Relaxed structures: In2GaSe4

A second layer was laid on a sheet of In2GaSe4, in different stackings. The atoms and the in-plane lattice relaxed, and the threefold axis kept the layers from sliding.

A sheet of In2GaSe4, relaxed in PBE+D3(BJ) (VASP):
7
Lattice="-4.0772 0 0 2.0386 -3.5309 0 0 0 23.3193" pbc="T T F"
Se 0 0 6.497
Ga -2.039 -1.177 7.447
Se -2.039 -1.177 9.879
In 0 -2.354 11.429
Se 0 0 13.004
In 0 0 15.596
Se -2.039 -1.177 16.825

A sheet of In2GaSe4, two layers, parallel, Se over In, relaxed in PBE+D3(BJ) (VASP):
14
Lattice="-4.0809 0 0 2.0405 -3.5342 0 0 0 36.3671" pbc="T T F"
Se 0 -2.356 6.397
Ga 0 0 7.334
Se 0 0 9.77
In -2.04 -1.178 11.314
Se 0 -2.356 12.873
In 0 -2.356 15.48
Se 0 0 16.701
Se 0 -2.356 19.668
Ga 0 0 20.616
Se 0 0 23.057
In -2.04 -1.178 24.603
Se 0 -2.356 26.178
In 0 -2.356 28.77
Se 0 0 29.995

A sheet of In2GaSe4, two layers, parallel, Se over Se, relaxed in PBE+D3(BJ) (VASP):
14
Lattice="-4.0754 0 0 2.0377 -3.5294 0 0 0 37.0671" pbc="T T F"
Se 0 -2.353 6.333
Ga 0 0 7.281
Se 0 0 9.715
In -2.038 -1.176 11.264
Se 0 -2.353 12.834
In 0 -2.353 15.429
Se 0 0 16.655
Se 0 0 20.419
Ga -2.038 -1.176 21.37
Se -2.038 -1.176 23.802
In 0 -2.353 25.354
Se 0 0 26.929
In 0 0 29.521
Se -2.038 -1.176 30.75

A sheet of In2GaSe4, two layers, turned 180°, Se over In, relaxed in PBE+D3(BJ) (VASP):
14
Lattice="-4.0894 0 0 2.0447 -3.5415 0 0 0 36.3671" pbc="T T F"
Se 0 -2.361 6.454
Ga 0 0 7.38
Se 0 0 9.82
In -2.045 -1.181 11.356
Se 0 -2.361 12.914
In 0 -2.361 15.513
Se 0 0 16.724
Se -2.045 -1.181 19.655
Ga 0 0 20.585
Se 0 0 23.02
In 0 -2.361 24.558
Se -2.045 -1.181 26.125
In -2.045 -1.181 28.718
Se 0 0 29.935

A sheet of In2GaSe4, two layers, turned 180°, Se over Se, relaxed in PBE+D3(BJ) (VASP):
14
Lattice="-4.0745 0 0 2.0373 -3.5287 0 0 0 37.0671" pbc="T T F"
Se 0 -2.352 6.344
Ga 0 0 7.291
Se 0 0 9.725
In -2.037 -1.176 11.276
Se 0 -2.352 12.844
In 0 -2.352 15.442
Se 0 0 16.671
Se 0 0 20.404
Ga 0 -2.352 21.357
Se 0 -2.352 23.792
In -2.037 -1.176 25.342
Se 0 0 26.918
In 0 0 29.51
Se 0 -2.352 30.739
